Relaxed structures: HfSnO4

The amount of N in HfSnO4 was varied, by putting it in place of one O atom (next to 1 Hf and 1 Sn) in cells of 24 and 12 atoms. In each cell the atoms and the lattice relaxed.

N substituting for O (next to 1 Hf and 1 Sn) in HfSnO4 (Pmma), 6.25% N, spin-polarized, relaxed in r2SCAN:
24
Lattice="-6.5208 -0.0581 3.9982 6.5208 0.0581 3.9982 0.085 9.4176 3.9982" pbc="T T T"
Hf -3.253 1.313 2.987
Hf 3.268 1.371 3.011
O -1.657 2.399 2.956
O 1.623 2.373 3.017
Sn -0.011 3.404 3
O 0.086 5.461 2.992
O -3.163 0.795 4.998
O 3.295 0.802 4.998
O -0.068 3.924 4.998
Sn 0.049 5.991 4.998
O -1.644 6.929 4.998
N 1.717 7.077 4.998
O -1.657 2.399 7.04
O 1.623 2.373 6.978
Sn -0.011 3.404 6.995
O 0.086 5.461 7.004
O -3.209 8.611 7.001
O 3.312 8.669 6.992
O 0.028 3.919 8.996
Sn 0.109 5.979 8.996
O 1.722 7.033 8.996
O -1.457 7.1 8.996
Hf -3.086 8.12 8.996
Hf 3.319 8.106 8.996

N substituting for O (next to 1 Hf and 1 Sn) in HfSnO4 (Pmma), 6.25% N, spin-polarized, relaxed in PBEsol:
24
Lattice="-6.5173 -0.0494 4.0021 6.5173 0.0494 4.0021 0.0723 9.4187 4.0021" pbc="T T T"
Hf -3.256 1.308 2.99
Hf 3.261 1.357 3.013
O -1.658 2.383 2.961
O 1.623 2.363 3.023
Sn -0.013 3.399 3.005
O 0.082 5.46 2.995
O -3.17 0.799 5.003
O 3.289 0.794 5.003
O -0.076 3.93 5.003
Sn 0.046 6.004 5.003
O -1.652 6.943 5.003
N 1.703 7.107 5.003
O -1.658 2.383 7.045
O 1.623 2.363 6.982
Sn -0.013 3.399 7
O 0.082 5.46 7.011
O -3.22 8.614 7.009
O 3.297 8.664 6.999
O 0.023 3.919 9.005
Sn 0.098 5.984 9.005
O 1.714 7.042 9.005
O -1.471 7.108 9.005
Hf -3.095 8.132 9.005
Hf 3.309 8.108 9.005

N substituting for O (next to 1 Hf and 1 Sn) in HfSnO4 (Pmma), 12.5% N, spin-polarized, relaxed in r2SCAN:
12
Lattice="0 0 3.9979 -6.4708 -0.1147 0 -0.1676 -9.3606 0" pbc="T T T"
O -3.15 -8.67 0.999
O -6.529 -5.571 0.999
Sn -0.167 -3.39 0.999
O -2.002 -2.758 0.999
N -5.288 -2.023 0.999
Hf -3.338 -1.375 0.999
Hf -3.205 -8.109 2.998
O -1.562 -7.1 2.998
O -4.769 -7 2.998
Sn -6.471 -6.082 2.998
O -6.484 -4.021 2.998
O -3.336 -0.868 2.998

N substituting for O (next to 1 Hf and 1 Sn) in HfSnO4 (Pmma), 12.5% N, spin-polarized, relaxed in PBEsol:
12
Lattice="0 0 4.0008 -6.4633 -0.0962 0 -0.1405 -9.3697 0" pbc="T T T"
O -3.135 -8.672 1
O -6.518 -5.553 1
Sn -0.141 -3.382 1
O -1.981 -2.747 1
N -5.26 -1.993 1
Hf -3.316 -1.366 1
Hf -3.197 -8.117 3.001
O -1.56 -7.107 3.001
O -4.76 -7.013 3.001
Sn -6.455 -6.072 3.001
O -6.436 -4.007 3.001
O -3.325 -0.865 3.001
